CoNiO4 (P2/m)

The starting structure is that of CoO2 (P-3m1), with half of the Co replaced by Ni in one ordered arrangement.

How was it computed?
Our DFT code relaxed the cell in PBE+D3(BJ), with our DFT code's soft PAW datasets, plane waves to 420 eV, Gaussian smearing of 0.1 eV. That geometry also served for LDA (VASP).

Computing times, on virtual CPUs of a shared Intel Xeon (Granite Rapids) server
Method | k-points | One run
PBE+D3(BJ) (our DFT code) | 9×14×8 | 64 s on 8 CPUs
LDA (VASP) | 9×14×8 | not given
HSE06 (our DFT code) | 5×8×4 | 3.5 min on 6 CPUs
One run is the wall time to compute the 6-atom cell from scratch, at fixed geometry with those k-points, plus any analysis of its bands, orbitals and charges, which differs between methods.

The density of states is a broadened average over interpolated bands, and can be 20% or more from the value at the Fermi level itself. PBE+D3(BJ) often misses the gap of magnetic compounds like this one. Bulk CoNiO4 was computed with parallel spins. At its relaxed geometry under PBE+D3(BJ), one antiparallel start ends about 25 meV per magnetic atom higher, and no other order was tried.

What does the calculation predict?
Formation energy (eV/atom): PBE+D3(BJ) gives −0.777
Spin moment per atom (μB): PBE+D3(BJ) gives 0.17, LDA gives 0.15
Volume per atom (Å³): PBE+D3(BJ) gives 10.03
Density of states at E_F (states/eV per atom): PBE+D3(BJ) gives 0.47, LDA gives 0.57

It has no band gap in PBE+D3(BJ), and the states at the Fermi level are mainly Co d and O p.

Where are the atoms?
data_CoNiO4
_symmetry_space_group_name_H-M 'P2/m'
_symmetry_Int_Tables_number 10
_cell_length_a 4.384
_cell_length_b 2.814
_cell_length_c 4.876
_cell_angle_alpha 90
_cell_angle_beta 90.12
_cell_angle_gamma 90
loop_
_atom_site_label
_atom_site_fract_x
_atom_site_fract_y
_atom_site_fract_z
O1 0.7862 0.5 0.1673
O2 0.2121 0 0.3358
Co1 0 0.5 0.5
Ni1 0 0 0